Relaxed structures: BiSb3S3Te3

One point defect at a time was put into a sheet of BiSb3S3Te3: S vacancy (next to 2 Bi and 1 Sb); S-on-Te antisite (site 1 of 3). The perfect cell has 20 atoms. Its lattice was held, and the atoms relaxed.

A sheet of BiSb3S3Te3, relaxed in WC (SIESTA):
20
Lattice="-7.1279 -4.1202 0 7.1279 -4.1202 0 0 0 20.034" pbc="T T F"
Te 1.208 -6.18 6.525
Te -2.375 -4.12 6.522
Te 4.753 -4.12 6.522
Te 1.208 -2.06 6.525
Sb -1.189 -6.18 8.323
Sb -4.742 -4.12 8.305
Sb 2.386 -4.12 8.305
Sb -1.189 -2.06 8.323
S -3.543 -6.18 10.003
S -0.003 -4.12 9.977
S 7.125 -4.12 9.977
S -3.543 -2.06 10.003
Sb 1.113 -6.18 11.738
Bi -2.339 -4.12 11.727
Bi 4.789 -4.12 11.727
Sb 1.113 -2.06 11.738
S -1.096 -6.18 13.14
S -1.096 -2.06 13.14
Te -4.854 -4.12 13.529
Te 2.274 -4.12 13.529

A neutral S vacancy (next to 2 Bi and 1 Sb) in a sheet of BiSb3S3Te3, 20-atom cell, relaxed in r2SCAN (VASP):
19
Lattice="-7.2427 -4.1337 0 7.2427 -4.1337 0 0 0 20.034" pbc="T T F"
Te 1.261 -6.201 6.539
Te 1.244 -2.067 6.538
Te -2.418 -4.152 6.568
Te 4.824 -4.116 6.568
Sb -4.791 -4.143 8.208
Sb 2.452 -4.125 8.208
Sb -1.216 -6.201 8.375
Sb -1.226 -2.067 8.391
S 7.131 -4.159 9.961
S -0.112 -4.109 9.961
S -3.428 -2.067 9.999
S -3.406 -6.201 10.067
Bi -2.29 -4.123 11.67
Bi 4.953 -4.144 11.67
Sb 0.818 -2.067 11.841
Sb 1.132 -6.201 11.874
S -1.07 -6.201 13.093
Te -4.997 -4.19 13.473
Te 2.245 -4.077 13.473

A neutral S vacancy (next to 2 Bi and 1 Sb) in a sheet of BiSb3S3Te3, 20-atom cell, relaxed in PBEsol (VASP):
19
Lattice="-7.074 -4.0868 0 7.074 -4.0868 0 0 0 20.034" pbc="T T F"
Te 1.218 -6.13 6.58
Te -2.334 -4.089 6.576
Te 4.74 -4.085 6.576
Te 1.208 -2.043 6.579
Sb -4.684 -4.092 8.316
Sb 2.39 -4.082 8.316
Sb -1.17 -6.13 8.36
Sb -1.168 -2.043 8.369
S -0.01 -4.089 9.954
S 7.064 -4.084 9.954
S -3.473 -2.043 10.004
S -3.466 -6.13 10.07
Bi -2.279 -4.07 11.67
Bi 4.795 -4.104 11.67
Sb 0.849 -2.043 11.747
Sb 1.113 -6.13 11.77
S -1.086 -6.13 13.071
Te -4.85 -4.141 13.446
Te 2.224 -4.032 13.446

A neutral S vacancy (next to 2 Bi and 1 Sb) in a sheet of BiSb3S3Te3, 20-atom cell, relaxed in WC (SIESTA):
19
Lattice="-7.1279 -4.1202 0 7.1279 -4.1202 0 0 0 20.034" pbc="T T F"
Te -2.358 -4.12 6.541
Te 4.77 -4.12 6.541
Te 1.218 -6.18 6.554
Te 1.215 -2.06 6.55
Sb -1.189 -6.18 8.34
Sb -4.728 -4.126 8.315
Sb 2.4 -4.115 8.315
Sb -1.178 -2.06 8.341
S 0.003 -8.236 9.953
S 0.003 -4.124 9.953
S -3.518 -2.06 10.014
S -3.523 -6.18 10.078
Bi 4.829 -4.152 11.705
Bi -2.299 -4.089 11.705
Sb 0.901 -2.06 11.75
Sb 1.127 -6.18 11.759
S -1.101 -6.18 13.11
Te -4.868 -4.161 13.476
Te 2.26 -4.08 13.476

A neutral S-on-Te antisite (site 1 of 3) in a sheet of BiSb3S3Te3, 20-atom cell, relaxed in r2SCAN (VASP):
20
Lattice="-7.2427 -4.1337 0 7.2427 -4.1337 0 0 0 20.034" pbc="T T F"
Te 1.235 -6.202 6.514
Te 1.235 -2.066 6.514
Te -2.433 -4.134 6.562
Te 4.814 -4.134 6.561
Sb -4.807 -4.134 8.141
Sb 2.436 -4.134 8.21
Sb -1.261 -6.215 8.413
Sb -1.261 -2.053 8.413
S -3.431 -6.252 10.006
S -0.09 -4.134 10.005
S 7.04 -4.134 10.046
S -3.431 -2.015 10.006
Bi 4.92 -4.134 11.697
Bi -2.34 -4.134 11.77
Sb 1.116 -6.096 11.862
Sb 1.116 -2.171 11.862
S -1.036 -6.144 13.149
S 2.145 -4.134 13.137
S -1.036 -2.123 13.149
Te -4.932 -4.134 13.562

A neutral S-on-Te antisite (site 1 of 3) in a sheet of BiSb3S3Te3, 20-atom cell, relaxed in PBEsol (VASP):
20
Lattice="-7.074 -4.0868 0 7.074 -4.0868 0 0 0 20.034" pbc="T T F"
Te 1.195 -6.142 6.571
Te -2.371 -4.087 6.577
Te 4.722 -4.087 6.563
Te 1.195 -2.032 6.571
Sb -4.701 -4.087 8.307
Sb 2.376 -4.087 8.325
Sb -1.19 -6.145 8.375
Sb -1.19 -2.029 8.375
S 3.595 -6.091 10.012
S -0.007 -4.087 9.986
S 6.989 -4.087 10.023
S 3.595 -2.083 10.012
Bi 4.756 -4.087 11.724
Sb 1.12 -6.056 11.765
Bi -2.313 -4.087 11.755
Sb 1.12 -2.118 11.765
S -1.053 -6.087 13.126
S 2.174 -4.087 13.09
S -1.053 -2.087 13.126
Te -4.808 -4.087 13.53

A neutral S-on-Te antisite (site 1 of 3) in a sheet of BiSb3S3Te3, 20-atom cell, relaxed in WC (SIESTA):
20
Lattice="-7.1279 -4.1202 0 7.1279 -4.1202 0 0 0 20.034" pbc="T T F"
Te 1.203 -6.192 6.542
Te -2.389 -4.12 6.548
Te 4.758 -4.12 6.529
Te 1.203 -2.049 6.542
Sb -4.744 -4.12 8.318
Sb 2.389 -4.12 8.313
Sb -1.193 -6.19 8.35
Sb -1.193 -2.05 8.35
S 3.602 -6.154 10.018
S -0.002 -4.12 9.978
S 7.072 -4.12 10.025
S 3.602 -2.087 10.018
Sb 1.139 -6.122 11.761
Bi -2.335 -4.12 11.764
Bi 4.774 -4.12 11.757
Sb 1.139 -2.119 11.761
S 2.217 -4.12 13.126
S -1.074 -6.147 13.164
S -1.074 -2.094 13.164
Te -4.837 -4.12 13.55
